Relaxed structures: InAl2P2Sb

Films of InAl2P2Sb with (11-20) faces were cut to different thicknesses. Each has the bulk's composition, and bare surfaces. Indices refer to the conventional cell of the ordered crystal (P3m1). The in-plane lattice was held at the bulk's, and all atoms relaxed.

InAl2P2Sb (P3m1), relaxed in r2SCAN+SOC:
{"group": "P3m1", "cell": {"a": 4.095, "c": 10.246}, "sites": [["Al", "1b", "1/3", "2/3", 0.993], ["Al", "1c", "2/3", "1/3", 0.6932], ["In", "1a", 0, 0, 0.308], ["P", "1a", 0, 0, 0.0599], ["P", "1b", "1/3", "2/3", 0.7607], ["Sb", "1c", "2/3", "1/3", 0.4351]]}

The (11-20) surface of InAl2P2Sb (P3m1), 4.1 Å film, relaxed in r2SCAN:
12
Lattice="10.2422 0 0 0 7.0979 0 0 0 15.0365" pbc="T T F"
Sb 5.715 1.027 5.844
P 9.4 5.625 6.514
P 2.392 3.429 6.552
Al 3.431 1.431 7.166
Al 0.213 3.712 7.322
In 7.016 6.07 7.251
Al 0.213 0.163 7.715
In 7.016 2.521 7.785
Al 3.431 4.98 7.87
P 9.4 2.076 8.522
P 2.392 6.978 8.485
Sb 5.715 4.576 9.193

The (11-20) surface of InAl2P2Sb (P3m1), 4.1 Å film, relaxed in PBEsol:
12
Lattice="10.227 0 0 0 7.0518 0 0 0 15.0365" pbc="T T F"
Sb 5.699 0.999 5.851
P 2.381 3.4 6.511
P 9.383 5.602 6.479
Al 3.43 1.424 7.195
Al 0.215 3.704 7.331
In 7.016 6.027 7.272
Al 0.215 0.178 7.705
In 7.016 2.501 7.765
Al 3.43 4.95 7.841
P 2.381 6.926 8.525
P 9.383 2.076 8.557
Sb 5.699 4.525 9.185

The (11-20) surface of InAl2P2Sb (P3m1), 4.1 Å film, relaxed in r2SCAN+SOC:
12
Lattice="10.2461 0 0 0 7.0927 0 0 0 15.0365" pbc="T T F"
Sb 5.716 1.023 5.845
P 2.392 3.427 6.55
P 9.404 5.623 6.513
Al 3.432 1.431 7.167
Al 0.213 3.71 7.32
In 7.019 6.063 7.252
Al 0.213 0.164 7.716
In 7.019 2.517 7.785
Al 3.432 4.977 7.869
P 9.404 2.077 8.523
P 2.392 6.973 8.487
Sb 5.716 4.57 9.191

The (11-20) surface of InAl2P2Sb (P3m1), 6.1 Å film, relaxed in r2SCAN:
18
Lattice="10.2422 0 0 0 7.0979 0 0 0 17.073" pbc="T T F"
Sb 5.828 1.338 5.894
P 2.416 3.489 6.48
P 9.646 5.856 6.463
In 7.128 6.086 6.635
Al 3.351 1.382 6.926
Al 0.169 3.718 7.012
In 6.79 2.039 8.536
P 9.417 2.159 8.536
Al 3.048 4.555 8.536
Sb 5.727 4.606 8.536
Al 0.001 6.924 8.536
P 2.439 6.959 8.536
Al 3.351 1.382 10.147
Al 0.169 3.718 10.061
In 7.128 6.086 10.438
P 2.416 3.489 10.593
P 9.646 5.856 10.61
Sb 5.828 1.338 11.179

The (11-20) surface of InAl2P2Sb (P3m1), 6.1 Å film, relaxed in PBEsol:
18
Lattice="10.227 0 0 0 7.0518 0 0 0 17.073" pbc="T T F"
Sb 5.828 1.342 5.907
P 9.63 5.833 6.447
P 2.416 3.48 6.457
In 7.119 6.049 6.67
Al 3.359 1.385 6.953
Al 0.171 3.701 7.031
In 6.79 1.991 8.536
P 9.4 2.132 8.536
Al 3.015 4.505 8.536
Sb 5.701 4.548 8.536
P 2.428 6.902 8.536
Al 10.219 6.861 8.536
Al 0.171 3.701 10.042
Al 3.359 1.385 10.12
In 7.119 6.049 10.403
P 2.416 3.48 10.616
P 9.63 5.833 10.626
Sb 5.828 1.342 11.166

The (11-20) surface of InAl2P2Sb (P3m1), 6.1 Å film, relaxed in r2SCAN+SOC:
18
Lattice="10.2461 0 0 0 7.0927 0 0 0 17.073" pbc="T T F"
Sb 5.83 1.335 5.894
P 2.417 3.487 6.48
P 9.648 5.853 6.463
In 7.132 6.081 6.638
Al 3.352 1.382 6.926
Al 0.17 3.716 7.012
In 6.794 2.034 8.536
P 9.42 2.159 8.536
Al 3.049 4.552 8.536
Sb 5.729 4.6 8.536
Al 0.002 6.919 8.536
P 2.439 6.954 8.536
Al 3.352 1.382 10.147
Al 0.17 3.716 10.061
In 7.132 6.081 10.435
P 2.417 3.487 10.593
P 9.648 5.853 10.61
Sb 5.83 1.335 11.179

The (11-20) surface of InAl2P2Sb (P3m1), 8.1 Å film, relaxed in r2SCAN:
24
Lattice="10.2422 0 0 0 7.0979 0 0 0 19.1094" pbc="T T F"
Sb 5.762 1.288 5.705
P 9.633 5.851 6.503
P 2.462 3.517 6.557
In 7.12 6.166 6.692
Al 3.401 1.417 7.036
Al 0.236 3.765 7.155
In 6.913 2.17 8.17
Al 3.126 4.652 8.512
Al 10.236 6.982 8.486
P 9.478 2.211 8.591
Sb 5.791 4.661 8.584
P 2.416 7.006 8.584
Sb 5.791 1.112 10.526
P 2.416 3.457 10.525
P 9.478 5.76 10.518
Al 3.126 1.103 10.597
Al 10.236 3.433 10.623
In 6.913 5.719 10.94
Al 0.236 0.216 11.955
Al 3.401 4.966 12.073
In 7.12 2.617 12.417
P 9.633 2.302 12.607
P 2.462 7.066 12.553
Sb 5.762 4.837 13.404

The (11-20) surface of InAl2P2Sb (P3m1), 8.1 Å film, relaxed in PBEsol:
24
Lattice="10.227 0 0 0 7.0518 0 0 0 19.1094" pbc="T T F"
Sb 5.752 1.271 5.704
P 2.471 3.51 6.541
P 9.613 5.821 6.487
In 7.107 6.127 6.741
Al 3.42 1.422 7.079
Al 0.249 3.753 7.191
In 6.911 2.153 8.145
Al 3.112 4.615 8.519
Al 10.208 6.925 8.486
P 9.456 2.189 8.604
Sb 5.776 4.622 8.625
P 2.399 6.952 8.592
Sb 5.776 1.097 10.484
P 2.399 3.426 10.518
P 9.456 5.715 10.505
Al 3.112 1.089 10.59
Al 10.208 3.4 10.623
In 6.911 5.679 10.965
Al 0.249 0.228 11.919
Al 3.42 4.948 12.031
In 7.107 2.602 12.368
P 9.613 2.295 12.623
P 2.471 7.036 12.568
Sb 5.752 4.797 13.406

The (11-20) surface of InAl2P2Sb (P3m1), 8.1 Å film, relaxed in r2SCAN+SOC:
24
Lattice="10.2461 0 0 0 7.0927 0 0 0 19.1094" pbc="T T F"
Sb 5.763 1.285 5.707
P 9.636 5.849 6.502
P 2.462 3.516 6.556
In 7.125 6.16 6.693
Al 3.401 1.416 7.036
Al 0.236 3.763 7.154
In 6.916 2.166 8.171
Al 3.128 4.649 8.512
Al 10.24 6.978 8.486
P 9.481 2.211 8.591
Sb 5.794 4.656 8.583
P 2.417 7.001 8.585
Sb 5.794 1.11 10.526
P 2.417 3.455 10.524
P 9.481 5.757 10.518
Al 3.128 1.102 10.598
Al 10.24 3.431 10.623
In 6.916 5.712 10.939
Al 0.236 0.217 11.956
Al 3.401 4.963 12.074
In 7.125 2.614 12.416
P 9.636 2.302 12.607
P 2.462 7.062 12.554
Sb 5.763 4.831 13.403
